TaSi4C5 (Imm2)

This crystal was built from NbSi4C5 (Imm2; itself made from SiC by substitution) by replacing Nb by Ta.

How was it computed?
The geometry is from PBEsol (420 eV cutoff) under symmetry constraints. Values from the machine-learned potential MACE-MPA-0 follow a separate relaxation.

Computing times, on virtual CPUs of a shared Intel Xeon (Granite Rapids) server
Method | k-points | One run
PBEsol | 10×10×10 | 2.1 min on 1 CPU
r2SCAN | 10×10×10 | 4 min on 1 CPU
MACE-MPA-0 | n/a | under 1 s on 1 CPU
One run is the wall time to compute the 10-atom cell from scratch, at fixed geometry with those k-points, plus any analysis of its bands, orbitals and charges, which differs between methods.

The density of states is a broadened average over interpolated bands, and can be 20% or more from the value at the Fermi level itself. The formation energy's elemental references include diamond-cubic C.

Where are the atoms?
The crystal is orthorhombic (Imm2). Its primitive cell in extended XYZ format, in Å:
10
Lattice="-3.1083 0 0 0 0 -4.4389 1.5542 -7.9786 2.2195" pbc="T T T"
C 0 -3.191 0.021
C -1.554 -4.787 -2.198
C 0 -6.196 0.047
C -3.108 0 -0.213
C -1.554 -1.782 -2.173
Si -1.554 -3.255 -3.329
Si 0 -4.723 -1.11
Si -1.554 -6.314 1.096
Si 0 -1.665 -1.123
Ta -1.554 0 -3.224

What is known of its stability?
At 0 K, MACE-MPA-0 finds no imaginary vibration in a supercell of 80 atoms.

What does the calculation predict?
Formation energy (eV/atom): PBEsol gives −0.046, MACE-MPA-0 gives −0.071
Volume per atom (Å³): PBEsol gives 11.01, MACE-MPA-0 gives 11.30
Bulk modulus (GPa): MACE-MPA-0 gives 184
Density of states at E_F (states/eV per atom): PBEsol gives 0.19

It has no band gap in PBEsol, and the states at the Fermi level are mainly Ta d. The tight-binding model GFN1-xTB disagrees on the density of states at E_F, giving 0.41 states/eV per atom.